Relaxed structures: Sc2S3

In Sc2S3, every Sc atom was replaced by In or Lu. Each began in the structure of Sc2S3, and the atoms and the lattice relaxed within its symmetry.

Sc2S3 (R-3m), unstable to distortion according to a learned potential, relaxed in HSE06+D3 (VASP):
{"group": "R-3m", "cell": {"a": 3.711, "c": 28.368}, "sites": [["S", "3a", 0, 0, 0], ["S", "6c", 0, 0, 0.436], ["Sc", "6c", 0, 0, 0.2734]]}

Sc2S3 (R-3m), unstable to distortion according to a learned potential, relaxed in rev-vdW-DF2 (VASP):
{"group": "R-3m", "cell": {"a": 3.703, "c": 27.963}, "sites": [["S", "3a", 0, 0, 0], ["S", "6c", 0, 0, 0.438], ["Sc", "6c", 0, 0, 0.2729]]}

Sc2S3 (R-3m), unstable to distortion according to a learned potential, relaxed in r2SCAN+D3(BJ) (VASP):
{"group": "R-3m", "cell": {"a": 3.711, "c": 28.09}, "sites": [["S", "3a", 0, 0, 0], ["S", "6c", 0, 0, 0.4372], ["Sc", "6c", 0, 0, 0.273]]}

Sc2S3 (R-3m), unstable to distortion according to a learned potential, relaxed in LDA (Quantum ESPRESSO):
{"group": "R-3m", "cell": {"a": 3.639, "c": 27.276}, "sites": [["S", "3a", 0, 0, 0], ["S", "6c", 0, 0, 0.439], ["Sc", "6c", 0, 0, 0.2728]]}

Sc2S3 (R-3m), unstable to distortion according to a learned potential, relaxed in vdW-DF2 (SIESTA):
{"group": "R-3m", "cell": {"a": 3.794, "c": 28.218}, "sites": [["S", "3a", 0, 0, 0], ["S", "6c", 0, 0, 0.4385], ["Sc", "6c", 0, 0, 0.2715]]}

In2S3 (R-3m), unstable to distortion according to a learned potential, relaxed in HSE06+D3 (VASP):
{"group": "R-3m", "cell": {"a": 3.788, "c": 29.153}, "sites": [["In", "6c", 0, 0, 0.2722], ["S", "3a", 0, 0, 0], ["S", "6c", 0, 0, 0.4359]]}

In2S3 (R-3m), unstable to distortion according to a learned potential, relaxed in rev-vdW-DF2 (VASP):
{"group": "R-3m", "cell": {"a": 3.815, "c": 29.07}, "sites": [["In", "6c", 0, 0, 0.2718], ["S", "3a", 0, 0, 0], ["S", "6c", 0, 0, 0.4378]]}

In2S3 (R-3m), unstable to distortion according to a learned potential, relaxed in r2SCAN+D3(BJ) (VASP):
{"group": "R-3m", "cell": {"a": 3.792, "c": 29.102}, "sites": [["In", "6c", 0, 0, 0.2721], ["S", "3a", 0, 0, 0], ["S", "6c", 0, 0, 0.4366]]}

In2S3 (R-3m), unstable to distortion according to a learned potential, relaxed in LDA (Quantum ESPRESSO):
{"group": "R-3m", "cell": {"a": 3.748, "c": 28.552}, "sites": [["In", "6c", 0, 0, 0.272], ["S", "3a", 0, 0, 0], ["S", "6c", 0, 0, 0.4378]]}

Lu2S3 (R-3m), unstable to distortion according to a learned potential, relaxed in HSE06+D3 (VASP):
{"group": "R-3m", "cell": {"a": 3.902, "c": 29.019}, "sites": [["Lu", "6c", 0, 0, 0.2724], ["S", "3a", 0, 0, 0], ["S", "6c", 0, 0, 0.4366]]}

Lu2S3 (R-3m), unstable to distortion according to a learned potential, relaxed in rev-vdW-DF2 (VASP):
{"group": "R-3m", "cell": {"a": 3.873, "c": 28.691}, "sites": [["Lu", "6c", 0, 0, 0.2721], ["S", "3a", 0, 0, 0], ["S", "6c", 0, 0, 0.4381]]}

Lu2S3 (R-3m), unstable to distortion according to a learned potential, relaxed in vdW-DF2 (SIESTA):
{"group": "R-3m", "cell": {"a": 3.993, "c": 28.981}, "sites": [["Lu", "6c", 0, 0, 0.2704], ["S", "3a", 0, 0, 0], ["S", "6c", 0, 0, 0.4389]]}

Lu2S3 (R-3m), held on the lattice of Sc2S3, relaxed in HSE06+D3 (VASP):
{"group": "R-3m", "cell": {"a": 3.711, "c": 28.355}, "sites": [["Lu", "6c", 0, 0, 0.2705], ["S", "3a", 0, 0, 0], ["S", "6c", 0, 0, 0.4429]]}

Lu2S3 (R-3m), held on the lattice of Sc2S3, relaxed in rev-vdW-DF2 (VASP):
{"group": "R-3m", "cell": {"a": 3.703, "c": 27.961}, "sites": [["Lu", "6c", 0, 0, 0.2705], ["S", "3a", 0, 0, 0], ["S", "6c", 0, 0, 0.4439]]}

Lu2S3 (R-3m), held on the lattice of Sc2S3, relaxed in r2SCAN+D3(BJ) (VASP):
{"group": "R-3m", "cell": {"a": 3.711, "c": 28.084}, "sites": [["Lu", "6c", 0, 0, 0.2707], ["S", "3a", 0, 0, 0], ["S", "6c", 0, 0, 0.4429]]}
